Relaxed structures: NbMoSe4

Hydrostatic pressure was applied to NbMoSe4. The atoms and the lattice relaxed at each pressure.

NbMoSe4 (R3m), relaxed in r2SCAN+D3(BJ) (VASP):
{"group": "R3m", "cell": {"a": 3.382, "c": 76.653}, "sites": [["Mo", "3a", 0, 0, 0.4999], ["Mo", "3a", 0, 0, 0.7502], ["Nb", "3a", 0, 0, 0.0002], ["Nb", "3a", 0, 0, 0.2496], ["Se", "3a", 0, 0, 0.0623], ["Se", "3a", 0, 0, 0.1048], ["Se", "3a", 0, 0, 0.3115], ["Se", "3a", 0, 0, 0.3555], ["Se", "3a", 0, 0, 0.561], ["Se", "3a", 0, 0, 0.605], ["Se", "3a", 0, 0, 0.812], ["Se", "3a", 0, 0, 0.8545]]}

NbMoSe4 (R3m), relaxed in rev-vdW-DF2 (Quantum ESPRESSO):
{"group": "R3m", "cell": {"a": 3.38, "c": 76.739}, "sites": [["Mo", "3a", 0, 0, 0.5001], ["Mo", "3a", 0, 0, 0.7501], ["Nb", "3a", 0, 0, 0.0001], ["Nb", "3a", 0, 0, 0.2497], ["Se", "3a", 0, 0, 0.062], ["Se", "3a", 0, 0, 0.1049], ["Se", "3a", 0, 0, 0.3113], ["Se", "3a", 0, 0, 0.3558], ["Se", "3a", 0, 0, 0.5608], ["Se", "3a", 0, 0, 0.6053], ["Se", "3a", 0, 0, 0.812], ["Se", "3a", 0, 0, 0.8548]]}

NbMoSe4 (R3m), at 2 GPa, relaxed in r2SCAN+D3(BJ) (VASP):
{"group": "R3m", "cell": {"a": 3.36, "c": 74.557}, "sites": [["Mo", "3a", 0, 0, 0.4999], ["Mo", "3a", 0, 0, 0.7502], ["Nb", "3a", 0, 0, 0.0002], ["Nb", "3a", 0, 0, 0.2496], ["Se", "3a", 0, 0, 0.0617], ["Se", "3a", 0, 0, 0.1054], ["Se", "3a", 0, 0, 0.311], ["Se", "3a", 0, 0, 0.3563], ["Se", "3a", 0, 0, 0.5604], ["Se", "3a", 0, 0, 0.6056], ["Se", "3a", 0, 0, 0.8114], ["Se", "3a", 0, 0, 0.855]]}

NbMoSe4 (R3m), at 2 GPa, relaxed in rev-vdW-DF2 (Quantum ESPRESSO):
{"group": "R3m", "cell": {"a": 3.358, "c": 74.491}, "sites": [["Mo", "3a", 0, 0, 0.4999], ["Mo", "3a", 0, 0, 0.7501], ["Nb", "3a", 0, 0, 0.0003], ["Nb", "3a", 0, 0, 0.2496], ["Se", "3a", 0, 0, 0.0614], ["Se", "3a", 0, 0, 0.1056], ["Se", "3a", 0, 0, 0.3108], ["Se", "3a", 0, 0, 0.3566], ["Se", "3a", 0, 0, 0.5601], ["Se", "3a", 0, 0, 0.6059], ["Se", "3a", 0, 0, 0.8112], ["Se", "3a", 0, 0, 0.8553]]}

NbMoSe4 (R3m), at 4 GPa, relaxed in r2SCAN+D3(BJ) (VASP):
{"group": "R3m", "cell": {"a": 3.341, "c": 73.125}, "sites": [["Mo", "3a", 0, 0, 0.2498], ["Mo", "3a", 0, 0, 0.5002], ["Nb", "3a", 0, 0, 0.7504], ["Nb", "3a", 0, 0, 0.9997], ["Se", "3a", 0, 0, 0.1446], ["Se", "3a", 0, 0, 0.1891], ["Se", "3a", 0, 0, 0.3939], ["Se", "3a", 0, 0, 0.44], ["Se", "3a", 0, 0, 0.6433], ["Se", "3a", 0, 0, 0.6894], ["Se", "3a", 0, 0, 0.8942], ["Se", "3a", 0, 0, 0.9387]]}

NbMoSe4 (R3m), at 4 GPa, relaxed in rev-vdW-DF2 (Quantum ESPRESSO):
{"group": "R3m", "cell": {"a": 3.338, "c": 73.123}, "sites": [["Mo", "3a", 0, 0, 0.4998], ["Mo", "3a", 0, 0, 0.7502], ["Nb", "3a", 0, 0, 0.0003], ["Nb", "3a", 0, 0, 0.2496], ["Se", "3a", 0, 0, 0.061], ["Se", "3a", 0, 0, 0.106], ["Se", "3a", 0, 0, 0.3104], ["Se", "3a", 0, 0, 0.357], ["Se", "3a", 0, 0, 0.5597], ["Se", "3a", 0, 0, 0.6063], ["Se", "3a", 0, 0, 0.8107], ["Se", "3a", 0, 0, 0.8557]]}

NbMoSe4 (R3m), at 8 GPa, relaxed in r2SCAN+D3(BJ) (VASP):
{"group": "R3m", "cell": {"a": 3.305, "c": 71.332}, "sites": [["Mo", "3a", 0, 0, 0.2498], ["Mo", "3a", 0, 0, 0.5003], ["Nb", "3a", 0, 0, 0.7504], ["Nb", "3a", 0, 0, 0.9997], ["Se", "3a", 0, 0, 0.144], ["Se", "3a", 0, 0, 0.1897], ["Se", "3a", 0, 0, 0.3934], ["Se", "3a", 0, 0, 0.4406], ["Se", "3a", 0, 0, 0.6426], ["Se", "3a", 0, 0, 0.6899], ["Se", "3a", 0, 0, 0.8936], ["Se", "3a", 0, 0, 0.9393]]}

NbMoSe4 (R3m), at 8 GPa, relaxed in rev-vdW-DF2 (Quantum ESPRESSO):
{"group": "R3m", "cell": {"a": 3.3, "c": 71.459}, "sites": [["Mo", "3a", 0, 0, 0.2498], ["Mo", "3a", 0, 0, 0.5003], ["Nb", "3a", 0, 0, 0.7504], ["Nb", "3a", 0, 0, 0.9996], ["Se", "3a", 0, 0, 0.1439], ["Se", "3a", 0, 0, 0.19], ["Se", "3a", 0, 0, 0.3931], ["Se", "3a", 0, 0, 0.4409], ["Se", "3a", 0, 0, 0.6423], ["Se", "3a", 0, 0, 0.6901], ["Se", "3a", 0, 0, 0.8933], ["Se", "3a", 0, 0, 0.9394]]}
